Relaxed structures: SnGeSb2

Films of SnGeSb2 with (110) faces were cut to different thicknesses. Each has the bulk's composition, and bare surfaces. Indices refer to the conventional cell of the ordered crystal (I-42d). On the tetragonal axes of the simpler crystal in which Ge and Sn aren't told apart, (110) is of the type {100}. The in-plane lattice was held at the bulk's, and all atoms relaxed.

SnGeSb2 (I-42d), relaxed in PBEsol (VASP):
{"group": "I-42d", "cell": {"a": 8.126, "c": 6.184}, "sites": [["Ge", "4a", 0, 0, 0], ["Sb", "8d", 0.2349, 0.75, 0.125], ["Sn", "4b", 0, 0, 0.5]]}

SnGeSb2 (I-42d), relaxed in LDA (SIESTA):
{"group": "I-42d", "cell": {"a": 8.123, "c": 6.217}, "sites": [["Ge", "4a", 0, 0, 0], ["Sb", "8d", 0.2358, 0.75, 0.125], ["Sn", "4b", 0, 0, 0.5]]}

The (110) surface of SnGeSb2 (I-42d), 5.7 Å film, relaxed in PBEsol (VASP):
8
Lattice="6.5254 0.0012 0 -2.9299 5.4443 0 0 0 16.0429" pbc="T T F"
Sb 0.465 0.73 6.158
Sb 4.178 2.838 6.33
Sn 3.23 0.158 7.081
Ge 1.516 3.083 7.101
Ge 4.779 3.083 8.942
Sn -0.033 0.157 8.962
Sb 0.915 2.837 9.713
Sb 3.727 0.73 9.885

The (110) surface of SnGeSb2 (I-42d), 5.7 Å film, relaxed in LDA (SIESTA):
8
Lattice="6.5311 -0.0151 0 -2.9461 5.4743 0 0 0 16.0429" pbc="T T F"
Sb 0.485 0.704 6.171
Sb 4.15 2.856 6.332
Sn 3.254 0.156 7.059
Ge 1.491 3.096 7.09
Sn -0.012 0.164 8.984
Ge 4.756 3.089 8.953
Sb 0.884 2.863 9.711
Sb 3.75 0.697 9.872

The (110) surface of SnGeSb2 (I-42d), 8.6 Å film, relaxed in PBEsol (VASP):
12
Lattice="6.5254 0.0012 0 -2.9299 5.4443 0 0 0 18.9147" pbc="T T F"
Sb -0.291 0.792 6.496
Ge 1.731 2.832 6.619
Sn 3.253 0.025 6.666
Sb 4.64 3.281 6.817
Sb 1.409 3.307 9.318
Sn -0.011 0.02 9.457
Ge -1.397 2.596 9.457
Sb 2.989 0.647 9.596
Sb -1.699 3.381 12.098
Sn 1.783 2.744 12.249
Ge 3.208 0.116 12.295
Sb 6.025 0.68 12.419

The (110) surface of SnGeSb2 (I-42d), 8.6 Å film, relaxed in LDA (SIESTA):
12
Lattice="6.5311 -0.0151 0 -2.9461 5.4743 0 0 0 18.9147" pbc="T T F"
Sb -0.296 0.809 6.482
Sn 3.263 -0.001 6.646
Ge 1.724 2.847 6.637
Sb 4.638 3.275 6.807
Sb 1.414 3.318 9.343
Sn -0.022 0.04 9.457
Ge -1.407 2.614 9.457
Sb 2.982 0.632 9.572
Sb -1.703 3.393 12.107
Ge 3.206 0.114 12.277
Sn 1.789 2.735 12.269
Sb 6.019 0.677 12.433

The (110) surface of SnGeSb2 (I-42d), 11.5 Å film, relaxed in PBEsol (VASP):
16
Lattice="6.5254 0.0012 0 -2.9299 5.4443 0 0 0 21.7865" pbc="T T F"
Sb -0.341 0.895 6.314
Ge 1.759 2.74 6.828
Sb 4.61 3.316 6.822
Sn 0.372 5.382 6.907
Sn -2.924 5.442 9.152
Ge 5.175 2.498 9.416
Sb 1.377 3.422 9.462
Sb 2.889 0.81 9.761
Sb -1.839 3.531 12.025
Sb 6.104 0.7 12.325
Ge 0.448 5.219 12.371
Sn 1.803 2.72 12.634
Sn -1.426 2.659 14.88
Ge 6.486 0.019 14.958
Sb 2.813 0.593 14.965
Sb 1.457 3.618 15.472

The (110) surface of SnGeSb2 (I-42d), 11.5 Å film, relaxed in LDA (SIESTA):
16
Lattice="6.5311 -0.0151 0 -2.9461 5.4743 0 0 0 21.7865" pbc="T T F"
Sb -0.362 0.924 6.315
Ge 1.751 2.758 6.811
Sb 4.606 3.319 6.869
Sn 0.371 5.382 6.888
Sn -0.001 0.006 9.156
Ge 5.183 2.476 9.455
Sb 1.382 3.432 9.454
Sb 2.884 0.802 9.743
Sb -1.855 3.546 12.043
Sb 6.12 0.687 12.333
Ge 0.444 5.221 12.332
Sn 1.792 2.736 12.63
Sb 2.813 0.589 14.917
Sn -1.422 2.652 14.899
Ge 6.49 0.014 14.976
Sb 1.43 3.654 15.471
